Relaxed structures: HfPt3Se8

Biaxial strain was applied to a sheet of HfPt3Se8 in its plane. Positive strain is tensile. Only the atoms relaxed in the strained cells.

A sheet of HfPt3Se8, +0.8% biaxial strain in its plane, relaxed in PBEsol (GPAW):
12
Lattice="3.735 0 0 0 12.4952 0 0 0 16.1512" pbc="T T F"
Se 0 4.335 6.499
Se 1.868 1.065 6.588
Se 1.868 7.378 6.785
Se 0 10.592 6.784
Pt 0 0.221 8.063
Hf 1.868 3.281 8.076
Pt 0 6.341 8.089
Pt 1.868 9.529 8.076
Se 0 8.466 9.367
Se 1.868 11.68 9.366
Se 1.868 5.498 9.563
Se 0 2.228 9.652

A sheet of HfPt3Se8, +1.6% biaxial strain in its plane, relaxed in PBEsol (GPAW):
12
Lattice="3.7647 0 0 0 12.5944 0 0 0 16.1512" pbc="T T F"
Se 0 4.377 6.516
Se 1.882 1.068 6.613
Se 1.882 7.445 6.793
Se 0 10.672 6.798
Pt 0 0.21 8.068
Hf 1.882 3.307 8.076
Pt 0 6.405 8.083
Pt 1.882 9.605 8.076
Se 0 8.537 9.353
Se 1.882 11.764 9.358
Se 1.882 5.547 9.538
Se 0 2.238 9.635

A sheet of HfPt3Se8, +2.4% biaxial strain in its plane, relaxed in PBEsol (GPAW):
12
Lattice="3.7943 0 0 0 12.6936 0 0 0 16.1512" pbc="T T F"
Se 0 4.419 6.535
Se 1.897 1.07 6.637
Se 1.897 7.512 6.802
Se 0 10.751 6.812
Pt 0 0.199 8.073
Hf 1.897 3.333 8.076
Pt 0 6.468 8.079
Pt 1.897 9.68 8.076
Se 0 8.609 9.34
Se 1.897 11.848 9.349
Se 1.897 5.596 9.514
Se 0 2.247 9.617
